Relaxed structures: TiRu

In TiRu, one Ru atom in 16 was replaced by Ni or Pb. All runs used one cell of 32 atoms, in which the atoms and the lattice relaxed.

Ni substituting for Ru in TiRu (Pm-3m), 1 in 16, relaxed in r2SCAN:
{"group": "Fm-3m", "cell": {"a": 12.248}, "sites": [["Ni", "4b", 0, 0, 0.5], ["Ru", "4a", 0, 0, 0], ["Ru", "8c", 0.25, 0.25, 0.25], ["Ru", "24d", 0, 0.25, 0.25], ["Ru", "24e", 0, 0, 0.2511], ["Ti", "32f", 0.1248, 0.1248, 0.3752], ["Ti", "32f", 0.1251, 0.1251, 0.1251]]}

Ni substituting for Ru in TiRu (Pm-3m), 1 in 16, relaxed in PBEsol:
{"group": "Fm-3m", "cell": {"a": 12.169}, "sites": [["Ni", "4b", 0, 0, 0.5], ["Ru", "4a", 0, 0, 0], ["Ru", "8c", 0.25, 0.25, 0.25], ["Ru", "24d", 0, 0.25, 0.25], ["Ru", "24e", 0, 0, 0.2511], ["Ti", "32f", 0.1249, 0.1249, 0.3751], ["Ti", "32f", 0.1251, 0.1251, 0.1251]]}

Ni substituting for Ru in TiRu (Pm-3m), 1 in 16, relaxed in HSE06:
{"group": "Fm-3m", "cell": {"a": 12.205}, "sites": [["Ni", "4b", 0, 0, 0.5], ["Ru", "4a", 0, 0, 0], ["Ru", "8c", 0.25, 0.25, 0.25], ["Ru", "24d", 0, 0.25, 0.25], ["Ru", "24e", 0, 0, 0.2506], ["Ti", "32f", 0.1247, 0.1247, 0.3753], ["Ti", "32f", 0.1252, 0.1252, 0.1252]]}

Pb substituting for Ru in TiRu (Pm-3m), 1 in 16, relaxed in r2SCAN:
{"group": "Fm-3m", "cell": {"a": 12.355}, "sites": [["Pb", "4b", 0, 0, 0.5], ["Ru", "4a", 0, 0, 0], ["Ru", "8c", 0.25, 0.25, 0.25], ["Ru", "24d", 0, 0.25, 0.25], ["Ru", "24e", 0, 0, 0.249], ["Ti", "32f", 0.1238, 0.1238, 0.1238], ["Ti", "32f", 0.1299, 0.1299, 0.3701]]}

Pb substituting for Ru in TiRu (Pm-3m), 1 in 16, relaxed in PBEsol:
{"group": "Fm-3m", "cell": {"a": 12.275}, "sites": [["Pb", "4b", 0, 0, 0.5], ["Ru", "4a", 0, 0, 0], ["Ru", "8c", 0.25, 0.25, 0.25], ["Ru", "24d", 0, 0.25, 0.25], ["Ru", "24e", 0, 0, 0.2489], ["Ti", "32f", 0.1238, 0.1238, 0.1238], ["Ti", "32f", 0.13, 0.13, 0.37]]}

Pb substituting for Ru in TiRu (Pm-3m), 1 in 16, relaxed in HSE06:
{"group": "Fm-3m", "cell": {"a": 12.305}, "sites": [["Pb", "4b", 0, 0, 0.5], ["Ru", "4a", 0, 0, 0], ["Ru", "8c", 0.25, 0.25, 0.25], ["Ru", "24d", 0, 0.25, 0.25], ["Ru", "24e", 0, 0, 0.2491], ["Ti", "32f", 0.1239, 0.1239, 0.1239], ["Ti", "32f", 0.1298, 0.1298, 0.3702]]}
